Relaxed structures: In2SeS

The amount of Sb in a sheet of strained In2SeS was varied, by putting it in place of one Se atom in cells of 36 and 16 atoms. In each cell the atoms relaxed at a fixed lattice.

A sheet of In2SeS, under -1.2% of biaxial strain in its plane, relaxed in PBEsol (VASP):
4
Lattice="3.8609 0 0 -1.9305 3.3437 0 0 0 18.2589" pbc="T T F"
Se 1.93 1.115 6.477
In 0 0 7.837
In 0 0 10.609
S 1.93 1.115 11.789

Sb substituting for Se in a sheet of In2SeS, under -1.2% of biaxial strain in its plane, 11.1% Sb, spin-polarized, relaxed in PBEsol (VASP):
36
Lattice="11.5828 0 0 -5.7914 10.031 0 0 0 18.2589" pbc="T T F"
Sb 1.93 1.115 5.978
Se 5.794 1.106 6.499
Se 9.649 1.106 6.499
Se 0.006 4.465 6.499
Se 3.855 4.465 6.499
Se 7.722 4.458 6.475
Se -1.922 7.804 6.499
Se 1.93 7.802 6.488
Se 5.783 7.804 6.499
In 0.081 0.047 7.834
In 3.78 0.047 7.834
In 1.93 3.25 7.834
In 5.795 3.346 7.844
In 9.649 3.346 7.844
In 7.722 6.683 7.844
In 0.012 6.694 7.872
In 3.849 6.694 7.872
In 1.93 10.017 7.872
In 0.007 0.004 10.61
In 3.853 0.004 10.61
In 1.93 3.335 10.61
In 5.795 3.346 10.617
In 9.649 3.346 10.617
In 0.004 6.69 10.641
In 3.857 6.69 10.641
In 7.722 6.684 10.617
In 1.93 10.026 10.641
S 1.93 1.115 11.811
S 5.786 1.118 11.797
S 9.658 1.118 11.797
S 0 4.452 11.797
S 3.861 4.452 11.797
S 7.722 4.458 11.802
S -1.936 7.805 11.797
S 1.93 7.802 11.828
S 5.797 7.805 11.797

Sb substituting for Se in a sheet of In2SeS, under -1.2% of biaxial strain in its plane, 25% Sb, relaxed in PBEsol (VASP):
16
Lattice="7.7219 0 0 -3.8609 6.6873 0 0 0 18.2589" pbc="T T F"
Sb 1.93 1.115 6.02
Se 5.791 1.096 6.508
Se 0.016 4.468 6.508
Se 3.845 4.468 6.508
In -1.93 3.344 7.848
In 0.074 0.043 7.873
In 3.787 0.043 7.873
In 1.93 3.258 7.873
In 0 0 10.645
In 3.861 0 10.645
In -1.93 3.344 10.626
In 1.93 3.343 10.645
S 1.93 1.115 11.829
S 5.791 1.121 11.816
S -0.006 4.455 11.816
S 3.867 4.455 11.816
